Crystal record: Nb2WMo2 (C2/m)

The starting structure is that of Mo (Im-3m), with 2/5 of the Mo replaced by Nb and 1/5 of the Mo replaced by W in one ordered arrangement.

Structure relaxed by PBEsol in the program Quantum ESPRESSO. Relaxed separately: the machine-learned potential PET-MAD-S 1.6.

Computing times, on virtual CPUs of a shared server
Method | k-points | One run
PBEsol (Quantum ESPRESSO) | 9×9×14 | 2.2 min on 16 CPUs
PET-MAD-S 1.6 | n/a | under 1 s on 1 CPU
One run is the wall time to compute the 5-atom cell from scratch, at fixed geometry with those k-points, plus any analysis of its bands, orbitals and charges, which differs between methods.

The density of states is a broadened average over interpolated bands, and can be 20% or more from the value at the Fermi level itself.

Monoclinic, C2/m (No. 12), with a = 13.141 Å, b = 4.489 Å, c = 2.761 Å, β = 98.1°
Nb 4i (0.3020, 0, 0.207)
Mo 4i (0.0973, 0, 0.402)
W 2b (0, 1/2, 0)

Formation energy (eV/atom): PBEsol gives −0.076, PET-MAD-S 1.6 gives −0.042
Volume per atom (Å³): PBEsol gives 16.13, PET-MAD-S 1.6 gives 16.67
Bulk modulus (GPa): PET-MAD-S 1.6 gives 163
Density of states at E_F (states/eV per atom): PBEsol gives 0.53

It has no band gap in PBEsol, and the states at the Fermi level are mainly Nb d and Mo d.

At 0 K, PET-MAD-S 1.6 finds no imaginary vibration in a supercell of 80 atoms.